Crystal record: VTiSe3Te (Pm)

This crystal was derived from VPtSe3Te (Pm; itself made from PtSe2 by substitution) by replacing Pt by Ti.

Method
We optimised the atoms and lattice with plane-wave r2SCAN+D3(BJ) in VASP, keeping the symmetry. For comparison we relaxed it with rev-vdW-DF2 (VASP).

Computing times, on virtual CPUs of a shared AMD EPYC server
Method | k-points | One run
r2SCAN+D3(BJ) (VASP) | 6×10×6 | not given
r2SCAN+D3(BJ) (GPAW) | 6×10×6 | 9.3 min on 8 CPUs
rev-vdW-DF2 (VASP) | 6×10×6 | not given
HSE06+D3(BJ) (VASP) | 3×5×3 | not given
PBEsol+DMFT (w2dynamics) | 10×6×6 | not given
One run is the wall time to compute the 6-atom cell from scratch, at fixed geometry with those k-points, plus any analysis of its bands, orbitals and charges, which differs between methods. DMFT's k-points and times are for primitive cells, which can have fewer atoms, and one run covers its bands and all the iterations of its loop.

r2SCAN+D3(BJ) tends to overstate a metal's moments. The density of states is a broadened average over interpolated bands, and can be 20% or more from the value at the Fermi level itself. The spins were started parallel, and another order may lie lower.

Properties
Formation energy (eV/atom): r2SCAN+D3(BJ) gives −0.956, rev-vdW-DF2 gives −0.814
Spin moment per atom (μB): r2SCAN+D3(BJ) gives 0.22, rev-vdW-DF2 gives 0.19
Volume per atom (Å³): r2SCAN+D3(BJ) gives 22.50, rev-vdW-DF2 gives 22.00
Density of states at E_F (states/eV per atom): r2SCAN+D3(BJ) gives 0.40, rev-vdW-DF2 gives 0.59

It has no band gap in r2SCAN+D3(BJ). Dynamical mean-field theory (PBEsol+DMFT in w2dynamics; U = 3.7 eV and J = 0.57 eV on Ti d; U = 4.9 eV and J = 0.64 eV on V d; a static U of 3 eV on Se p and 2 eV on Te p) describes the paramagnet at 600 K. Such results depend on U and J, and some true Mott insulators stay metals. The paramagnet is a metal whose quasiparticles are damped, so its mass enhancement is rough. It has a mass enhancement of 1.9 and unscreened d moments of up to 1.1 μB.

Structure
data_VTiSe3Te
_symmetry_space_group_name_H-M 'Pm'
_symmetry_Int_Tables_number 6
_cell_length_a 6.161
_cell_length_b 3.481
_cell_length_c 6.294
_cell_angle_alpha 90
_cell_angle_beta 90.46
_cell_angle_gamma 90
loop_
_atom_site_label
_atom_site_fract_x
_atom_site_fract_y
_atom_site_fract_z
V1 0.5072 0 0.9921
Se1 0.3342 0.5 0.7638
Se2 0.8304 0 0.7449
Se3 0.6676 0.5 0.2369
Te1 0.1732 0 0.2785
Ti1 0.9873 0.5 0.9839